Relaxed structures: Gd2Mn2O7

A uniaxial stress strained Gd2Mn2O7 along [100]. Positive strain is tensile. Indices refer to the conventional cell of the ordered crystal (C2/m). The atoms and the rest of the lattice relaxed, so that the only stress is the imposed one.

Gd2Mn2O7 (C2/m), spin-polarized, unstable to distortion according to a learned potential, relaxed in r2SCAN (VASP):
{"group": "C2/m", "cell": {"a": 7.202, "b": 8.999, "c": 5.07, "beta": 101.02}, "sites": [["Gd", "4g", 0, 0.3013, 0], ["Mn", "4i", 0.2309, 0, 0.4203], ["O", "2c", 0, 0, 0.5], ["O", "4i", 0.1051, 0.5, 0.269], ["O", "8j", 0.2431, 0.1556, 0.2127]]}

Gd2Mn2O7 (C2/m), -1.2% uniaxial strain along [100], spin-polarized, relaxed in PBEsol (VASP):
{"group": "C2/m", "cell": {"a": 7.061, "b": 9.102, "c": 5.038, "beta": 101.63}, "sites": [["Gd", "4g", 0, 0.3034, 0], ["Mn", "4i", 0.2309, 0, 0.4157], ["O", "2c", 0, 0, 0.5], ["O", "4i", 0.1028, 0.5, 0.2713], ["O", "8j", 0.2418, 0.156, 0.2116]]}

Gd2Mn2O7 (C2/m), -1.2% uniaxial strain along [100], spin-polarized, relaxed in r2SCAN (VASP):
{"group": "C2/m", "cell": {"a": 7.114, "b": 9.074, "c": 5.094, "beta": 101.17}, "sites": [["Gd", "4g", 0, 0.3029, 0], ["Mn", "4i", 0.2319, 0, 0.4178], ["O", "2c", 0, 0, 0.5], ["O", "4i", 0.1038, 0.5, 0.2707], ["O", "8j", 0.2415, 0.1551, 0.2114]]}

Gd2Mn2O7 (C2/m), -2.4% uniaxial strain along [100], spin-polarized, relaxed in PBEsol (VASP):
{"group": "C2/m", "cell": {"a": 6.976, "b": 9.179, "c": 5.061, "beta": 101.82}, "sites": [["Gd", "4g", 0, 0.3051, 0], ["Mn", "4i", 0.2319, 0, 0.413], ["O", "2c", 0, 0, 0.5], ["O", "4i", 0.1013, 0.5, 0.2731], ["O", "8j", 0.24, 0.1556, 0.2103]]}

Gd2Mn2O7 (C2/m), -2.4% uniaxial strain along [100], spin-polarized, relaxed in r2SCAN (VASP):
{"group": "C2/m", "cell": {"a": 7.027, "b": 9.138, "c": 5.121, "beta": 101.27}, "sites": [["Gd", "4g", 0, 0.3044, 0], ["Mn", "4i", 0.2331, 0, 0.4157], ["O", "2c", 0, 0, 0.5], ["O", "4i", 0.1023, 0.5, 0.2723], ["O", "8j", 0.2398, 0.1546, 0.2103]]}

Gd2Mn2O7 (C2/m), -3.6% uniaxial strain along [100], spin-polarized, relaxed in PBEsol (VASP):
{"group": "C2/m", "cell": {"a": 6.891, "b": 9.262, "c": 5.082, "beta": 102.04}, "sites": [["Gd", "4g", 0, 0.3068, 0], ["Mn", "4i", 0.2329, 0, 0.4099], ["O", "2c", 0, 0, 0.5], ["O", "4i", 0.0995, 0.5, 0.2751], ["O", "8j", 0.238, 0.1552, 0.2089]]}

Gd2Mn2O7 (C2/m), -3.6% uniaxial strain along [100], spin-polarized, relaxed in r2SCAN (VASP):
{"group": "C2/m", "cell": {"a": 6.942, "b": 9.218, "c": 5.146, "beta": 101.52}, "sites": [["Gd", "4g", 0, 0.3063, 0], ["Mn", "4i", 0.234, 0, 0.4123], ["O", "2c", 0, 0, 0.5], ["O", "4i", 0.1005, 0.5, 0.2745], ["O", "8j", 0.2377, 0.154, 0.2083]]}

Gd2Mn2O7 (C2/m), -3.6% uniaxial strain along [100], other dimensions held, spin-polarized, relaxed in PBEsol (VASP):
{"group": "C2/m", "cell": {"a": 6.891, "b": 9.029, "c": 5.006, "beta": 101.06}, "sites": [["Gd", "4g", 0, 0.301, 0], ["Mn", "4i", 0.2364, 0, 0.4187], ["O", "2c", 0, 0, 0.5], ["O", "4i", 0.0987, 0.5, 0.2679], ["O", "8j", 0.2435, 0.1589, 0.2183]]}

Gd2Mn2O7 (C2/m), -3.6% uniaxial strain along [100], other dimensions held, spin-polarized, relaxed in r2SCAN (VASP):
{"group": "C2/m", "cell": {"a": 6.942, "b": 8.999, "c": 5.063, "beta": 100.61}, "sites": [["Gd", "4g", 0, 0.3005, 0], ["Mn", "4i", 0.237, 0, 0.4206], ["O", "2c", 0, 0, 0.5], ["O", "4i", 0.1003, 0.5, 0.2676], ["O", "8j", 0.2429, 0.1573, 0.2167]]}
